Computed properties of Al2WMo (P4mm)

This crystal was derived from Ta2WMo (P4mm) by replacing Ta by Al.

Method
The DFT code relaxed the cell in r2SCAN, with the DFT code's soft PAW datasets, plane waves to 500 eV, Gaussian smearing of 0.1 eV. A copy was also relaxed with the hybrid HSE06.

Computing times, on virtual CPUs of a shared Intel Xeon server
Method | k-points | One run
r2SCAN | 12×12×6 | 62 s on 1 CPU
HSEsol | 10×10×5 | 99 s on 2 CPUs
HSE06 | 10×10×5 | 1.7 min on 2 CPUs
PBEsol+DMFT (w2dynamics) | 16×16×10 | not given
One run is the wall time to compute the 4-atom cell from scratch, at fixed geometry with those k-points, plus any analysis of its bands, orbitals and charges, which differs between methods. DMFT's k-points and times are for primitive cells, which can have fewer atoms, and one run covers its bands and all the iterations of its loop.

The plasma energy is the unscreened one, from the bands' slopes on the Fermi surface, which was sampled on a fine grid of its own, and not on the k-mesh. It is not the plasmon's energy, which is shifted by transitions between bands. Among metals that have been measured, Drude fits to optical data mostly come within 10% of such values for simple and noble metals. They are up to about 40% lower for transition metals and their compounds, and lower still for strongly correlated ones. The mean over directions is a root mean square, and can be far from the value in any one direction: here the values in the basal plane and along c differ by a factor of up to 1.6. Spin-orbit coupling can matter with W: in tests on metals with 5d elements, it lowered the plasma energy by 5% typically and 17% at most. The resistivity is only the part that phonons cause in a perfect, ordered crystal, by the Boltzmann equation with harmonic phonons and no thermal expansion. In tests, half of 74 compounds measured 1.1 to 2 times r2SCAN's value, or 1.2 to 2.1 times PBEsol's, in part from their defects. A quarter measured more, carbides often several times as much, and a few about a third less than was computed. Spin-orbit coupling is left out, and can matter with W: in tests with Ta, W, Re, Ir and Pt, leaving it out put the resistivity 4 to 36% low. The mean over directions is the inverse of the mean conductivity, and is near a polycrystal's value. HSE06 tends to make a metal's bands too wide and its moments too large, so a GGA is often nearer to measurement.

Structure
The crystal is tetragonal (P4mm). Its primitive cell in extended XYZ format, in Å:
4
Lattice="3.2313 0 0 0 3.2313 0 0 0 5.8562" pbc="T T T"
Mo 1.616 1.616 4.387
Al 0 0 0.034
Al 1.616 1.616 1.502
W 0 0 3.021

Properties
Formation energy (eV/atom): r2SCAN gives −0.186, HSE06 gives −0.186
Volume per atom (Å³): r2SCAN gives 15.29, HSE06 gives 15.21
Resistivity from phonons at 300 K (mean over directions), in μΩ cm: r2SCAN gives 14.11
Drude plasma energy (mean over directions), in eV: r2SCAN gives 4.49

It has no band gap in r2SCAN, and the states at the Fermi level are mainly W d and Mo d. It has none in HSEsol or HSE06 either. The force field EAM has no result, as it relaxes the crystal to another structure. Dynamical mean-field theory (PBEsol+DMFT in w2dynamics; U = 3.2 eV and J = 0.53 eV on Mo d) describes the paramagnet at 600 K. Such results depend on U and J. The paramagnet is a Fermi liquid. It has a mass enhancement of 1.0 and no large unscreened d moment.

Stability
At 0 K, r2SCAN finds no imaginary vibration in a supercell of 128 atoms.